Relaxed structures: Cu2CoSnSe4

A uniaxial stress strained Cu2CoSnSe4 along [001]. Positive strain is tensile. The atoms and the rest of the lattice relaxed, so that the only stress is the imposed one.

Cu2CoSnSe4 (Fmm2), spin-polarized, relaxed in PBEsol (VASP):
{"group": "Fmm2", "cell": {"a": 7.915, "b": 7.973, "c": 11.057}, "sites": [["Co", "4a", 0, 0, 0.0014], ["Cu", "8b", 0.25, 0.25, 0.2502], ["Se", "8c", 0, 0.2259, 0.1328], ["Se", "8d", 0.2241, 0, 0.8665], ["Sn", "4a", 0, 0, 0.4996]]}

Cu2CoSnSe4 (Fmm2), -3% uniaxial strain along [001], spin-polarized, relaxed in PBEsol (VASP):
{"group": "Amm2", "cell": {"a": 8.073, "b": 8.005, "c": 10.726}, "sites": [["Co", "2a", 0, 0, 0.0018], ["Co", "2b", 0.5, 0, 0.5018], ["Cu", "8f", 0.25, 0.25, 0.2503], ["Se", "4c", 0.2259, 0, 0.1334], ["Se", "4c", 0.2741, 0, 0.6334], ["Se", "4d", 0, 0.2238, 0.8656], ["Se", "4e", 0.5, 0.2237, 0.3656], ["Sn", "2a", 0, 0, 0.4995], ["Sn", "2b", 0.5, 0, 0.9994]]}

Cu2CoSnSe4 (Fmm2), -1.5% uniaxial strain along [001], spin-polarized, relaxed in PBEsol (VASP):
{"group": "Fmm2", "cell": {"a": 7.959, "b": 8.023, "c": 10.891}, "sites": [["Co", "4a", 0, 0, 0.0016], ["Cu", "8b", 0.25, 0.25, 0.2503], ["Se", "8c", 0, 0.2259, 0.1331], ["Se", "8d", 0.224, 0, 0.866], ["Sn", "4a", 0, 0, 0.4995]]}

Cu2CoSnSe4 (Fmm2), +1.5% uniaxial strain along [001], spin-polarized, relaxed in PBEsol (VASP):
{"group": "Fmm2", "cell": {"a": 7.874, "b": 7.923, "c": 11.223}, "sites": [["Co", "4a", 0, 0, 0.0012], ["Cu", "8b", 0.25, 0.25, 0.2502], ["Se", "8c", 0, 0.2259, 0.1325], ["Se", "8d", 0.2242, 0, 0.8669], ["Sn", "4a", 0, 0, 0.4996]]}

Cu2CoSnSe4 (Fmm2), +3% uniaxial strain along [001], spin-polarized, relaxed in PBEsol (VASP):
{"group": "Fmm2", "cell": {"a": 7.829, "b": 7.875, "c": 11.389}, "sites": [["Co", "4a", 0, 0, 0.001], ["Cu", "8b", 0.25, 0.25, 0.2502], ["Se", "8c", 0, 0.2256, 0.1322], ["Se", "8d", 0.2241, 0, 0.8673], ["Sn", "4a", 0, 0, 0.4997]]}

Cu2CoSnSe4 (Fmm2), +3% uniaxial strain along [001], other dimensions held, spin-polarized, relaxed in PBEsol (VASP):
{"group": "Fmm2", "cell": {"a": 7.915, "b": 7.973, "c": 11.389}, "sites": [["Co", "4a", 0, 0, 0.0012], ["Cu", "8b", 0.25, 0.25, 0.2502], ["Se", "8c", 0, 0.2259, 0.1321], ["Se", "8d", 0.2244, 0, 0.8672], ["Sn", "4a", 0, 0, 0.4997]]}
